SrLu2S4 (Fd-3m)

This crystal was derived from SrLu2O4 (Fd-3m) by replacing O by S.

The geometry is from r2SCAN (our DFT code, 500 eV cutoff) under symmetry constraints. Single-point runs followed with the hybrid HSE06 (our DFT code). Values from PBEsol (our DFT code) and the machine-learned potential MACE-MPA-0 follow a separate relaxation.

Computing times, on virtual CPUs of a shared Intel Xeon server
Method | k-points | One run
r2SCAN (our DFT code) | 4×4×4 | 81 s on 1 CPU
PBEsol (our DFT code) | 4×4×4 | 70 s on 1 CPU
r2SCAN+D4 (our DFT code) | 4×4×4 | 85 s on 1 CPU
HSE06 (our DFT code) | 2×2×2 | 2.1 min on 1 CPU
HSEsol (VASP) | 2×2×2 | not given
MACE-MPA-0 | n/a | under 1 s on 1 CPU
One run is the wall time to compute the 14-atom cell from scratch, at fixed geometry with those k-points, plus any analysis of its bands, orbitals and charges, which differs between methods.

The formation energy's elemental references include the S8 molecule.

Cubic, Fd-3m (No. 227, origin choice 1), with a = 11.501 Å
S 32e (0.1092, 0.1092, 0.3908)
Sr 8a (0, 0, 0)
Lu 16d (0.1250, 0.1250, 0.6250)

Sr has 4 S at 2.81 Å; Lu has 6 S at 2.71 Å.

At 0 K, r2SCAN finds no imaginary vibration at the zone centre.

Property | Method and value
Band gap (eV) | r2SCAN gives 3.00, HSE06 gives 3.65, PBEsol gives 2.43
Formation energy (eV/atom) | r2SCAN gives −2.339, PBEsol gives −2.048, MACE-MPA-0 gives −2.059
Volume per atom (Å³) | r2SCAN gives 27.17, PBEsol gives 26.41, MACE-MPA-0 gives 27.26
Mean static permittivity | r2SCAN gives 11.7, PBEsol gives 12.7
Bulk modulus (GPa) | PBEsol gives 61, MACE-MPA-0 gives 58
Harmonic-mean electron mass (m_e) | r2SCAN gives 0.507, PBEsol gives 0.480
Mean electronic permittivity | r2SCAN gives 4.64, PBEsol gives 5.26
Shear modulus (GPa) | PBEsol gives 9, MACE-MPA-0 gives 13
Highest TO phonon at Γ (cm⁻¹) | r2SCAN gives 336, PBEsol gives 329, MACE-MPA-0 gives 322

In r2SCAN the gap is indirect; the valence edge is mainly S p; the conduction edge is mainly Lu d.